Relaxed structures from a DFT study of Cl on O's site in In2O3 (Ia-3)

They can include metastable forms and reference structures, such as a clean host or a free molecule. Learned potentials proposed many of the starting structures, and made any amorphous part.

A periodic cell (ClIn32O47, charge +1), relaxed in r2SCAN:
80
Lattice="0 0 -10.1568 0 10.1568 0 10.1568 0 0" pbc="T T T"
In 5.066 5.078 -10.151
In 7.571 2.186 -10.128
In 2.541 2.884 -10.149
In 10.145 5.134 -10.11
In 7.602 7.275 -10.141
O 3.656 1.331 -9.219
O 6.483 3.739 -9.175
O 1.442 6.424 -9.177
O 8.742 8.816 -9.216
O 9.188 1.419 -8.83
O 0.954 3.649 -8.819
O 6.047 6.485 -8.809
O 4.128 8.709 -8.837
O 6.411 0.952 -8.744
O 3.728 4.098 -8.725
O 8.804 6.052 -8.705
O 1.344 9.179 -8.744
In 5.103 2.546 -7.996
In 0.008 7.592 -7.994
In 2.92 10.118 -7.662
In 7.931 10.133 -7.652
In 2.196 5.089 -7.621
In 7.28 5.058 -7.601
In 10.156 2.523 -7.281
In 5.079 7.594 -7.279
O 1.402 0.953 -6.534
O 4.213 1.357 -6.497
O 8.826 4.08 -6.465
O 3.744 6.029 -6.5
O 9.115 8.629 -6.495
O 6.413 9.165 -6.509
O 6.052 3.629 -6.407
O 0.967 6.51 -6.408
O 8.752 1.284 -6.074
O 1.444 3.74 -6.076
O 3.651 8.799 -6.056
O 6.507 6.4 -6.049
In 2.77 2.285 -5.309
In 0.004 9.949 -5.295
In 7.636 2.855 -5.056
In -0.001 5.074 -5.056
In 5.108 5.087 -5.07
In 2.555 7.257 -5.078
In 7.589 7.937 -5.076
In 5.092 10.116 -5.077
O 6.491 1.329 -4.113
O 3.677 3.753 -4.124
O 8.733 6.435 -4.107
O 1.438 8.848 -4.121
Cl 0.805 1.66 -3.863
O 3.691 0.984 -3.717
O 4.115 6.503 -3.733
O 6.054 8.722 -3.731
O 8.836 9.198 -3.706
O 9.152 3.707 -3.642
O 6.417 4.102 -3.645
O 1.343 6.06 -3.648
In 5.078 2.539 -2.882
In 10.149 7.627 -2.88
In 7.295 0.002 -2.556
In 2.878 5.082 -2.539
In 7.924 5.129 -2.535
In 2.274 10.098 -2.507
In 5.097 7.6 -2.193
In 10.025 2.699 -1.918
O 8.797 0.999 -1.401
O 6.04 1.419 -1.353
O 4.089 3.652 -1.35
O 1.327 4.166 -1.367
O 6.403 6.052 -1.408
O 0.994 8.736 -1.353
O 3.776 9.165 -1.422
O 9.182 6.531 -1.329
O 1.416 1.353 -1.017
O 3.651 6.413 -0.972
O 6.527 8.82 -0.984
O 8.624 3.834 -0.847
In 2.554 7.944 -0.001
In 0.003 10.148 -0.008
In 5.099 10.142 -0.011

A periodic cell (ClIn64O95, charge +1), relaxed in r2SCAN:
160
Lattice="-10.1568 -10.1568 0 -10.1568 0 -10.1568 0 -10.1568 -10.1568" pbc="T T T"
O -11.575 -11.488 -19.37
O -14.276 -13.807 -18.971
O -16.589 -16.211 -18.886
In -13.048 -15.232 -17.77
In -12.386 -10.166 -17.813
In -15.249 -12.695 -17.432
In -10.146 -7.638 -17.447
O -16.581 -14.267 -16.659
O -11.206 -11.685 -16.651
O -13.908 -11.124 -16.663
O -8.752 -9.208 -16.685
O -16.094 -18.957 -16.65
O -14.286 -16.662 -16.574
O -18.86 -16.579 -16.237
O -13.819 -13.895 -16.21
O -11.556 -8.868 -16.23
In -17.536 -18.027 -15.466
In -10.156 -10.364 -15.453
In -12.704 -17.432 -15.24
In -15.216 -15.21 -15.227
In -10.161 -15.221 -15.241
In -17.778 -13.039 -15.236
In -12.738 -12.369 -15.221
In -10.149 -5.091 -15.209
O -13.829 -18.978 -14.268
O -16.627 -16.561 -14.278
O -11.587 -13.886 -14.264
O -8.716 -11.456 -14.278
O -13.8 -8.816 -14.268
Cl -9.348 -8.489 -14.015
O -11.125 -16.654 -13.906
O -16.204 -13.804 -13.891
O -14.267 -11.571 -13.891
O -11.477 -11.116 -13.862
O -6.467 -9.176 -13.867
O -13.89 -16.204 -13.807
O -18.967 -14.275 -13.802
O -8.815 -14.238 -13.814
O -11.161 -6.451 -13.792
In -15.23 -17.774 -13.038
In -10.163 -12.688 -13.04
In -17.428 -15.227 -12.692
In -12.347 -15.235 -12.697
In -7.883 -10.211 -12.654
In -2.877 -10.157 -12.697
In -13.02 -10.15 -12.713
In -12.393 -5.025 -12.698
In -10.155 -17.769 -12.366
In -15.225 -12.697 -12.351
In -5.068 -12.708 -12.353
In -10.287 -7.457 -12.062
O -11.5 -19.334 -11.592
O -8.818 -16.2 -11.59
O -13.889 -14.268 -11.582
O -16.568 -11.13 -11.595
O -6.386 -11.142 -11.566
O -11.51 -9.162 -11.552
O -11.119 -13.801 -11.497
O -19.335 -11.58 -11.503
O -9.167 -11.571 -11.509
O -14.263 -8.733 -11.505
O -4.118 -8.732 -11.503
O -6.064 -6.505 -11.51
O -8.824 -5.991 -11.52
O -11.134 -3.631 -11.491
O -8.734 -8.799 -11.163
O -11.579 -16.572 -11.134
O -16.651 -13.9 -11.127
O -6.514 -13.892 -11.128
O -13.785 -11.495 -11.141
O -3.653 -11.49 -11.127
O -11.686 -6.323 -10.995
In -7.622 -17.435 -10.166
In -15.226 -15.239 -10.158
In -10.158 -15.239 -10.162
In -5.097 -15.228 -10.15
In -12.691 -13.045 -10.153
In -17.764 -12.353 -10.177
In -15.226 -10.168 -10.179
In -2.537 -7.952 -10.17
In -7.61 -12.364 -10.138
In -10.149 -10.162 -10.15
In -5.066 -10.155 -10.146
In -12.741 -7.975 -10.119
In -7.609 -7.268 -10.14
In -10.161 -5.013 -10.109
In -12.709 -2.87 -10.15
O -8.74 -13.891 -9.189
O -11.572 -11.501 -9.192
O -16.651 -8.823 -9.21
O -6.506 -8.817 -9.194
O -13.83 -6.411 -9.178
O -3.648 -6.421 -9.187
O -8.704 -3.732 -9.177
O -9.192 -16.665 -8.824
O -14.251 -13.825 -8.815
O -16.182 -11.605 -8.836
O -6.048 -11.575 -8.815
O -11.121 -8.729 -8.822
O -0.971 -8.737 -8.828
O -9.194 -6.497 -8.815
O -11.491 -14.278 -8.723
O -8.812 -11.128 -8.736
O -13.894 -9.21 -8.733
O -3.744 -9.175 -8.743
O -6.414 -6.046 -8.73
O -11.511 -4.088 -8.716
O -8.815 -0.974 -8.745
In -10.159 -12.701 -7.954
In -15.214 -7.61 -8.004
In -5.074 -7.613 -7.955
In -10.142 -2.554 -8.001
In -17.396 -10.197 -7.664
In -7.968 -15.218 -7.633
In -12.344 -10.164 -7.616
In -7.277 -10.15 -7.615
In -7.95 -5.082 -7.605
In -2.864 -5.096 -7.607
In -10.162 -7.612 -7.271
In -5.061 -2.56 -7.281
O -13.883 -11.146 -6.509
O -8.819 -9.18 -6.508
O -1.316 -6.081 -6.467
O -11.505 -6.041 -6.507
O -6.405 -4.12 -6.501
O -9.198 -13.822 -6.41
O -11.115 -11.578 -6.423
O -6.051 -8.726 -6.423
O -4.082 -6.522 -6.412
O -9.178 -3.631 -6.418
O -11.588 -8.814 -6.051
O -6.494 -1.354 -6.059
O -6.51 -11.495 -6.048
O -8.737 -6.409 -6.046
O -3.639 -3.753 -6.045
In -12.681 -12.357 -5.088
In -10.154 -10.152 -5.08
In -5.083 -10.149 -5.083
In -7.62 -7.955 -5.08
In -2.512 -7.294 -5.056
In -5.067 -5.092 -5.081
In -7.596 -2.891 -5.079
In -5.057 -0.044 -5.072
O -8.732 -11.499 -4.113
O -6.507 -6.415 -4.111
O -1.414 -3.725 -4.112
O -11.497 -11.119 -3.659
O -6.415 -9.181 -3.657
O -9.185 -8.729 -3.744
O -3.744 -6.05 -3.651
O -6.04 -3.657 -3.738
O -4.099 -1.44 -3.733
In -10.156 -12.687 -2.882
In -5.08 -7.613 -2.882
In -7.955 -10.155 -2.549
In -7.278 -5.077 -2.544
O -3.754 -4.098 -1.409
O -6.048 -6.499 -1.339
O -8.732 -8.815 -0.982
In -10.155 -10.151 -0.019

A periodic cell (ClIn32O47, charge +1), relaxed in HSE06:
80
Lattice="0 0 -10.1568 0 10.1568 0 10.1568 0 0" pbc="T T T"
In 5.067 5.078 -10.153
In 2.553 7.942 -10.153
In 7.572 2.183 -10.129
In 2.542 2.88 -10.148
In 10.146 5.132 -10.111
In 7.606 7.279 -10.148
O 3.66 1.331 -9.212
O 6.481 3.736 -9.173
O 1.437 6.422 -9.172
O 8.744 8.816 -9.21
O 9.185 1.417 -8.828
O 0.958 3.652 -8.818
O 6.053 6.486 -8.812
O 4.122 8.716 -8.832
O 6.411 0.956 -8.747
O 3.728 4.098 -8.733
O 8.803 6.055 -8.709
O 1.342 9.172 -8.748
In 5.1 2.549 -7.996
In 0.008 7.591 -7.991
In 2.91 10.121 -7.661
In 7.934 10.138 -7.652
In 2.199 5.085 -7.618
In 7.279 5.06 -7.6
In 0.005 2.519 -7.283
In 5.079 7.596 -7.281
O 1.399 0.95 -6.525
O 4.205 1.363 -6.495
O 8.828 4.076 -6.465
O 3.744 6.036 -6.499
O 9.116 8.634 -6.494
O 6.417 9.164 -6.508
O 6.057 3.633 -6.412
O 0.97 6.504 -6.409
O 8.751 1.289 -6.078
O 1.446 3.737 -6.079
O 6.504 6.403 -6.052
O 3.658 8.801 -6.06
In 2.768 2.286 -5.305
In 10.151 9.951 -5.291
In 7.635 2.86 -5.057
In 0.001 5.073 -5.056
In 5.106 5.085 -5.074
In 2.554 7.261 -5.082
In 7.589 7.935 -5.073
In 5.092 10.119 -5.077
O 6.491 1.333 -4.111
O 3.683 3.751 -4.124
O 8.737 6.434 -4.106
O 1.433 8.849 -4.12
Cl 0.808 1.657 -3.859
O 3.69 0.983 -3.715
O 1.346 6.062 -3.652
O 4.111 6.5 -3.735
O 6.055 8.726 -3.731
O 8.831 9.192 -3.705
O 9.152 3.708 -3.642
O 6.415 4.101 -3.649
In 5.078 2.54 -2.881
In 10.148 7.626 -2.882
In 7.294 0.003 -2.556
In 2.879 5.082 -2.539
In 7.928 5.123 -2.539
In 2.276 10.092 -2.502
In 5.096 7.599 -2.197
In 10.023 2.7 -1.91
O 8.795 1.001 -1.398
O 6.04 1.417 -1.354
O 4.086 3.657 -1.353
O 1.327 4.161 -1.364
O 6.407 6.055 -1.41
O 0.997 8.735 -1.354
O 3.774 9.159 -1.419
O 9.181 6.525 -1.332
O 1.415 1.353 -1.019
O 3.653 6.415 -0.973
O 6.519 8.819 -0.986
O 8.631 3.828 -0.846
In 5.094 10.145 -0.012
In 0.005 10.151 -0.007

A periodic cell (ClIn32O47, net moment 1 μB), relaxed in HSE06:
80
Lattice="0 0 -10.1568 0 10.1568 0 10.1568 0 0" pbc="T T T"
In 2.541 2.883 -10.15
In 5.068 5.079 -10.152
In 2.554 7.942 -10.155
In 7.57 2.186 -10.127
In 10.146 5.134 -10.11
In 7.604 7.277 -10.144
O 3.658 1.332 -9.217
O 6.48 3.737 -9.173
O 1.438 6.424 -9.172
O 8.744 8.815 -9.212
O 9.184 1.417 -8.827
O 0.957 3.651 -8.818
O 6.051 6.485 -8.809
O 4.124 8.714 -8.833
O 6.412 0.956 -8.746
O 3.729 4.098 -8.731
O 8.804 6.055 -8.71
O 1.345 9.176 -8.746
In 5.101 2.548 -7.995
In 0.007 7.592 -7.992
In 2.917 10.121 -7.661
In 7.93 10.134 -7.652
In 2.199 5.087 -7.62
In 7.28 5.06 -7.602
In 0.001 2.523 -7.281
In 5.079 7.596 -7.28
O 1.401 0.954 -6.527
O 4.211 1.358 -6.498
O 8.824 4.078 -6.464
O 3.743 6.034 -6.499
O 9.112 8.63 -6.496
O 6.415 9.162 -6.506
O 6.055 3.634 -6.411
O 0.971 6.506 -6.41
O 8.753 1.285 -6.077
O 1.445 3.738 -6.078
O 6.503 6.401 -6.052
O 3.655 8.799 -6.059
In 2.776 2.288 -5.311
In 10.154 9.945 -5.296
In 7.633 2.856 -5.059
In 0 5.074 -5.058
In 5.105 5.086 -5.073
In 2.554 7.259 -5.08
In 7.588 7.934 -5.077
In 5.092 10.118 -5.079
O 6.491 1.33 -4.109
O 3.682 3.752 -4.122
O 8.735 6.434 -4.104
O 1.434 8.849 -4.12
Cl 0.807 1.661 -3.862
O 3.688 0.985 -3.718
O 1.345 6.061 -3.652
O 4.113 6.5 -3.733
O 6.056 8.725 -3.731
O 8.833 9.191 -3.707
O 9.15 3.708 -3.641
O 6.418 4.1 -3.649
In 5.078 2.539 -2.882
In 10.15 7.625 -2.879
In 7.294 0.001 -2.555
In 2.879 5.084 -2.538
In 7.923 5.126 -2.536
In 2.279 10.089 -2.501
In 5.096 7.599 -2.195
In 10.023 2.702 -1.915
O 8.796 1.004 -1.397
O 6.041 1.417 -1.353
O 4.088 3.655 -1.352
O 1.327 4.164 -1.364
O 6.405 6.055 -1.408
O 0.996 8.736 -1.351
O 3.776 9.16 -1.417
O 9.181 6.526 -1.331
O 1.412 1.355 -1.022
O 3.655 6.415 -0.973
O 6.522 8.819 -0.985
O 8.629 3.831 -0.85
In 0.003 10.148 -0.006
In 5.098 10.144 -0.01

A periodic cell (ClIn32O47, charge +1), relaxed in DD-RSH-CAM:
80
Lattice="0 0 -10.1568 0 10.1568 0 10.1568 0 0" pbc="T T T"
In 5.07 5.079 -10.154
In 7.606 7.277 -10.15
In 2.553 7.941 -10.15
In 7.571 2.183 -10.128
In 2.544 2.883 -10.149
In 10.146 5.131 -10.11
O 3.665 1.336 -9.209
O 6.475 3.731 -9.171
O 1.428 6.425 -9.169
O 8.748 8.81 -9.208
O 6.416 0.958 -8.754
O 9.183 1.411 -8.824
O 0.962 3.658 -8.813
O 6.055 6.482 -8.81
O 4.118 8.724 -8.826
O 1.346 9.169 -8.753
O 3.726 4.097 -8.74
O 8.8 6.057 -8.717
In 5.1 2.548 -7.997
In 0.005 7.591 -7.991
In 2.911 10.122 -7.659
In 7.934 10.137 -7.654
In 2.199 5.086 -7.62
In 7.277 5.063 -7.602
In 0.005 2.521 -7.282
In 5.08 7.597 -7.28
O 1.4 0.949 -6.518
O 4.197 1.366 -6.496
O 8.823 4.076 -6.461
O 3.74 6.04 -6.495
O 9.118 8.643 -6.497
O 6.421 9.162 -6.502
O 6.058 3.643 -6.419
O 0.974 6.498 -6.415
O 8.755 1.294 -6.084
O 1.445 3.733 -6.083
O 6.497 6.408 -6.054
O 3.665 8.798 -6.062
In 2.768 2.286 -5.302
In 10.142 9.951 -5.288
In 7.631 2.864 -5.06
In 0.001 5.074 -5.058
In 5.106 5.087 -5.075
In 2.554 7.259 -5.083
In 7.59 7.935 -5.076
In 5.094 10.123 -5.081
O 6.487 1.338 -4.109
O 3.693 3.746 -4.126
O 8.742 6.437 -4.104
O 1.423 8.844 -4.12
Cl 0.809 1.649 -3.851
O 3.689 0.982 -3.717
O 6.419 4.102 -3.657
O 1.351 6.062 -3.66
O 4.109 6.495 -3.731
O 6.057 8.733 -3.731
O 8.823 9.184 -3.708
O 9.151 3.713 -3.64
In 5.081 2.542 -2.883
In 10.149 7.622 -2.883
In 7.29 0.003 -2.555
In 2.881 5.082 -2.538
In 7.93 5.12 -2.539
In 2.28 10.082 -2.497
In 5.096 7.599 -2.197
In 10.022 2.701 -1.906
O 8.79 1.005 -1.389
O 6.042 1.412 -1.357
O 4.085 3.663 -1.357
O 1.329 4.157 -1.357
O 6.412 6.058 -1.407
O 0.999 8.737 -1.356
O 3.771 9.153 -1.409
O 9.179 6.517 -1.337
O 1.409 1.355 -1.016
O 3.66 6.418 -0.975
O 6.511 8.815 -0.987
O 8.64 3.82 -0.847
In 0.003 10.148 -0.005
In 5.094 10.146 -0.011

A periodic cell (ClIn32O47, net moment 1 μB), relaxed in DD-RSH-CAM:
80
Lattice="0 0 -10.1568 0 10.1568 0 10.1568 0 0" pbc="T T T"
In 5.069 5.079 -10.153
In 7.607 7.279 -10.15
In 7.571 2.183 -10.128
In 2.543 2.882 -10.148
In 10.148 5.133 -10.108
In 2.555 7.939 -10.148
O 3.665 1.334 -9.209
O 6.474 3.731 -9.173
O 1.428 6.425 -9.168
O 8.75 8.811 -9.208
O 6.415 0.959 -8.754
O 9.182 1.41 -8.824
O 0.96 3.658 -8.813
O 6.057 6.483 -8.81
O 4.119 8.725 -8.826
O 1.346 9.168 -8.755
O 3.726 4.098 -8.74
O 8.801 6.058 -8.717
In 5.099 2.55 -7.997
In 0.007 7.591 -7.989
In 2.908 10.12 -7.659
In 7.934 10.137 -7.655
In 2.2 5.085 -7.619
In 7.278 5.061 -7.603
In 0.004 2.519 -7.282
In 5.079 7.597 -7.281
O 1.399 0.949 -6.522
O 4.199 1.366 -6.496
O 8.824 4.075 -6.46
O 3.74 6.041 -6.494
O 9.116 8.641 -6.495
O 6.422 9.162 -6.502
O 6.059 3.644 -6.418
O 0.973 6.496 -6.414
O 8.754 1.291 -6.083
O 1.446 3.734 -6.084
O 6.497 6.407 -6.056
O 3.666 8.798 -6.063
In 2.769 2.287 -5.305
In 10.144 9.951 -5.289
In 7.633 2.864 -5.059
In 0.001 5.074 -5.057
In 5.105 5.088 -5.076
In 2.554 7.261 -5.084
In 7.586 7.933 -5.073
In 5.094 10.12 -5.08
O 6.487 1.338 -4.108
O 3.694 3.746 -4.126
O 8.741 6.437 -4.106
O 1.423 8.843 -4.12
Cl 0.809 1.654 -3.853
O 3.69 0.981 -3.719
O 6.419 4.102 -3.656
O 1.351 6.063 -3.659
O 4.108 6.494 -3.731
O 6.055 8.732 -3.73
O 8.823 9.184 -3.71
O 9.149 3.717 -3.636
In 5.079 2.541 -2.882
In 10.149 7.623 -2.883
In 7.29 0.002 -2.555
In 2.88 5.083 -2.538
In 7.928 5.124 -2.541
In 2.282 10.082 -2.499
In 5.097 7.598 -2.197
In 10.025 2.7 -1.906
O 8.789 1.006 -1.389
O 6.04 1.411 -1.356
O 4.084 3.663 -1.357
O 1.327 4.158 -1.355
O 6.411 6.057 -1.407
O 1.002 8.737 -1.356
O 3.772 9.152 -1.41
O 9.179 6.518 -1.336
O 1.411 1.355 -1.016
O 3.661 6.418 -0.974
O 6.512 8.816 -0.986
O 8.642 3.82 -0.85
In 0.004 10.149 -0.006
In 5.093 10.145 -0.011
